Relaxed structures: AgInSe2

In AgInSe2, one Ag atom in 13 was replaced by As, Ru or Ta. All runs used one cell of 52 atoms, in which the atoms and the lattice relaxed.

AgInSe2 (R-3m), relaxed in r2SCAN+D3(BJ)-ATM:
{"group": "R-3m", "cell": {"a": 3.948, "c": 19.767}, "sites": [["Ag", "3a", 0, 0, 0], ["In", "3b", 0, 0, 0.5], ["Se", "6c", 0, 0, 0.2466]]}

As substituting for Ag in AgInSe2 (R-3m), 1 in 13, relaxed in r2SCAN:
{"group": "R-3", "cell": {"a": 14.341, "c": 19.787}, "sites": [["Ag", "18f", 0.0233, 0.4337, 0.6661], ["Ag", "18f", 0.0527, 0.8728, 0.332], ["As", "3a", 0, 0, 0], ["In", "3b", 0, 0, 0.5], ["In", "18f", 0.0312, 0.4367, 0.1642], ["In", "18f", 0.0514, 0.8719, 0.8343], ["Se", "6c", 0, 0, 0.2451], ["Se", "18f", 0.0262, 0.4369, 0.9126], ["Se", "18f", 0.0282, 0.4362, 0.4206], ["Se", "18f", 0.0497, 0.8753, 0.0804], ["Se", "18f", 0.0548, 0.8746, 0.5818]]}

As substituting for Ag in AgInSe2 (R-3m), 1 in 13, relaxed in PBEsol:
{"group": "R-3", "cell": {"a": 14.222, "c": 19.393}, "sites": [["Ag", "18f", 0.0247, 0.5894, 0.6662], ["Ag", "18f", 0.0528, 0.18, 0.3322], ["As", "3a", 0, 0, 0], ["In", "3b", 0, 0, 0.5], ["In", "18f", 0.0308, 0.5938, 0.1642], ["In", "18f", 0.0515, 0.1799, 0.8335], ["Se", "6c", 0, 0, 0.2481], ["Se", "18f", 0.026, 0.5897, 0.9157], ["Se", "18f", 0.0273, 0.5917, 0.4177], ["Se", "18f", 0.0499, 0.1755, 0.0793], ["Se", "18f", 0.055, 0.1804, 0.5845]]}

As substituting for Ag in AgInSe2 (R-3m), 1 in 13, relaxed in r2SCAN+D3(BJ)-ATM:
{"group": "R-3", "cell": {"a": 14.273, "c": 19.673}, "sites": [["Ag", "18f", 0.0234, 0.5895, 0.6661], ["Ag", "18f", 0.0527, 0.1798, 0.3321], ["As", "3a", 0, 0, 0], ["In", "3b", 0, 0, 0.5], ["In", "18f", 0.0309, 0.5942, 0.1643], ["In", "18f", 0.0514, 0.1796, 0.834], ["Se", "6c", 0, 0, 0.2457], ["Se", "18f", 0.026, 0.5893, 0.913], ["Se", "18f", 0.0281, 0.5919, 0.4202], ["Se", "18f", 0.05, 0.1747, 0.0804], ["Se", "18f", 0.0546, 0.1801, 0.5821]]}

Ru substituting for Ag in AgInSe2 (R-3m), 1 in 13, relaxed in r2SCAN:
{"group": "R-3", "cell": {"a": 14.315, "c": 19.76}, "sites": [["Ag", "18f", 0.0253, 0.4341, 0.6659], ["Ag", "18f", 0.0536, 0.872, 0.3319], ["In", "3b", 0, 0, 0.5], ["In", "18f", 0.0321, 0.4367, 0.163], ["In", "18f", 0.0506, 0.8744, 0.8354], ["Ru", "3a", 0, 0, 0], ["Se", "6c", 0, 0, 0.2489], ["Se", "18f", 0.0264, 0.4359, 0.9115], ["Se", "18f", 0.0302, 0.4366, 0.4215], ["Se", "18f", 0.0454, 0.8844, 0.0765], ["Se", "18f", 0.0576, 0.8758, 0.5816]]}

Ru substituting for Ag in AgInSe2 (R-3m), 1 in 13, relaxed in PBEsol:
{"group": "R-3", "cell": {"a": 14.204, "c": 19.338}, "sites": [["Ag", "18f", 0.0261, 0.59, 0.6662], ["Ag", "18f", 0.054, 0.1816, 0.3326], ["In", "3b", 0, 0, 0.5], ["In", "18f", 0.0312, 0.5939, 0.1633], ["In", "18f", 0.0509, 0.1776, 0.8338], ["Ru", "3a", 0, 0, 0], ["Se", "6c", 0, 0, 0.2525], ["Se", "18f", 0.0261, 0.5913, 0.9154], ["Se", "18f", 0.0286, 0.5925, 0.4175], ["Se", "18f", 0.0453, 0.161, 0.0751], ["Se", "18f", 0.0565, 0.1818, 0.5848]]}

Ru substituting for Ag in AgInSe2 (R-3m), 1 in 13, relaxed in r2SCAN+D3(BJ)-ATM:
{"group": "R-3", "cell": {"a": 14.243, "c": 19.651}, "sites": [["Ag", "18f", 0.0252, 0.5908, 0.666], ["Ag", "18f", 0.0535, 0.1815, 0.3323], ["In", "3b", 0, 0, 0.5], ["In", "18f", 0.031, 0.5944, 0.1636], ["In", "18f", 0.0507, 0.1765, 0.835], ["Ru", "3a", 0, 0, 0], ["Se", "6c", 0, 0, 0.2493], ["Se", "18f", 0.0264, 0.5907, 0.9121], ["Se", "18f", 0.0299, 0.5933, 0.421], ["Se", "18f", 0.0458, 0.1618, 0.0768], ["Se", "18f", 0.0569, 0.1817, 0.5817]]}

Ta substituting for Ag in AgInSe2 (R-3m), 1 in 13, relaxed in r2SCAN:
{"group": "R-3", "cell": {"a": 14.386, "c": 19.788}, "sites": [["Ag", "18f", 0.0234, 0.5894, 0.6658], ["Ag", "18f", 0.0542, 0.1808, 0.3313], ["In", "3b", 0, 0, 0.5], ["In", "18f", 0.0358, 0.5984, 0.1614], ["In", "18f", 0.0515, 0.1803, 0.8321], ["Se", "6c", 0, 0, 0.2475], ["Se", "18f", 0.0249, 0.5882, 0.9129], ["Se", "18f", 0.0263, 0.5918, 0.4191], ["Se", "18f", 0.0457, 0.1647, 0.0784], ["Se", "18f", 0.058, 0.1806, 0.583], ["Ta", "3a", 0, 0, 0]]}

Ta substituting for Ag in AgInSe2 (R-3m), 1 in 13, relaxed in PBEsol:
{"group": "R-3", "cell": {"a": 14.264, "c": 19.389}, "sites": [["Ag", "18f", 0.0244, 0.589, 0.666], ["Ag", "18f", 0.0541, 0.1805, 0.3315], ["In", "3b", 0, 0, 0.5], ["In", "18f", 0.0352, 0.597, 0.1621], ["In", "18f", 0.0519, 0.1817, 0.8312], ["Se", "6c", 0, 0, 0.2494], ["Se", "18f", 0.0245, 0.5906, 0.4155], ["Se", "18f", 0.0248, 0.5885, 0.9162], ["Se", "18f", 0.046, 0.1666, 0.0778], ["Se", "18f", 0.057, 0.1801, 0.5861], ["Ta", "3a", 0, 0, 0]]}

Ta substituting for Ag in AgInSe2 (R-3m), 1 in 13, relaxed in r2SCAN+D3(BJ)-ATM:
{"group": "R-3", "cell": {"a": 14.314, "c": 19.689}, "sites": [["Ag", "18f", 0.0236, 0.5892, 0.6658], ["Ag", "18f", 0.0541, 0.1807, 0.3315], ["In", "3b", 0, 0, 0.5], ["In", "18f", 0.0351, 0.5976, 0.1619], ["In", "18f", 0.0516, 0.1807, 0.8317], ["Se", "6c", 0, 0, 0.2479], ["Se", "18f", 0.0247, 0.5883, 0.9133], ["Se", "18f", 0.0261, 0.5916, 0.4186], ["Se", "18f", 0.0458, 0.1651, 0.0788], ["Se", "18f", 0.0575, 0.1806, 0.5832], ["Ta", "3a", 0, 0, 0]]}
